Relaxed structures: TiS

A uniaxial stress strained TiS along [0001]. Positive strain is tensile. The atoms and the rest of the lattice relaxed, so that the only stress is the imposed one.

TiS (P-6m2), -2% uniaxial strain along [0001], relaxed in PBEsol (VASP):
{"group": "P-6m2", "cell": {"a": 3.241, "c": 3.122}, "sites": [["S", "1b", 0, 0, 0.5], ["Ti", "1e", "2/3", "1/3", 0]]}

TiS (P-6m2), -2% uniaxial strain along [0001], relaxed in PBE (GPAW):
{"group": "P-6m2", "cell": {"a": 3.288, "c": 3.156}, "sites": [["S", "1b", 0, 0, 0.5], ["Ti", "1e", "2/3", "1/3", 0]]}

TiS (P-6m2), -1% uniaxial strain along [0001], relaxed in PBEsol (VASP):
{"group": "P-6m2", "cell": {"a": 3.231, "c": 3.154}, "sites": [["S", "1b", 0, 0, 0.5], ["Ti", "1e", "2/3", "1/3", 0]]}

TiS (P-6m2), -1% uniaxial strain along [0001], relaxed in PBE (GPAW):
{"group": "P-6m2", "cell": {"a": 3.279, "c": 3.188}, "sites": [["S", "1b", 0, 0, 0.5], ["Ti", "1e", "2/3", "1/3", 0]]}

TiS (P-6m2), +1% uniaxial strain along [0001], relaxed in PBEsol (VASP):
{"group": "P-6m2", "cell": {"a": 3.212, "c": 3.218}, "sites": [["S", "1b", 0, 0, 0.5], ["Ti", "1e", "2/3", "1/3", 0]]}

TiS (P-6m2), +1% uniaxial strain along [0001], relaxed in PBE (GPAW):
{"group": "P-6m2", "cell": {"a": 3.26, "c": 3.252}, "sites": [["S", "1b", 0, 0, 0.5], ["Ti", "1e", "2/3", "1/3", 0]]}

TiS (P-6m2), +2% uniaxial strain along [0001], relaxed in PBEsol (VASP):
{"group": "P-6m2", "cell": {"a": 3.203, "c": 3.25}, "sites": [["S", "1b", 0, 0, 0.5], ["Ti", "1e", "2/3", "1/3", 0]]}

TiS (P-6m2), +2% uniaxial strain along [0001], relaxed in PBE (GPAW):
{"group": "P-6m2", "cell": {"a": 3.251, "c": 3.285}, "sites": [["S", "1b", 0, 0, 0.5], ["Ti", "1e", "2/3", "1/3", 0]]}

TiS (P-6m2), +2% uniaxial strain along [0001], relaxed in r2SCAN (VASP):
{"group": "P-6m2", "cell": {"a": 3.251, "c": 3.28}, "sites": [["S", "1b", 0, 0, 0.5], ["Ti", "1e", "2/3", "1/3", 0]]}

TiS (P-6m2), +2% uniaxial strain along [0001], other dimensions held, relaxed in PBEsol (VASP):
{"group": "P-6m2", "cell": {"a": 3.222, "c": 3.25}, "sites": [["S", "1b", 0, 0, 0.5], ["Ti", "1e", "2/3", "1/3", 0]]}

TiS (P-6m2), +2% uniaxial strain along [0001], other dimensions held, relaxed in PBE (GPAW):
{"group": "P-6m2", "cell": {"a": 3.269, "c": 3.285}, "sites": [["S", "1b", 0, 0, 0.5], ["Ti", "1e", "2/3", "1/3", 0]]}
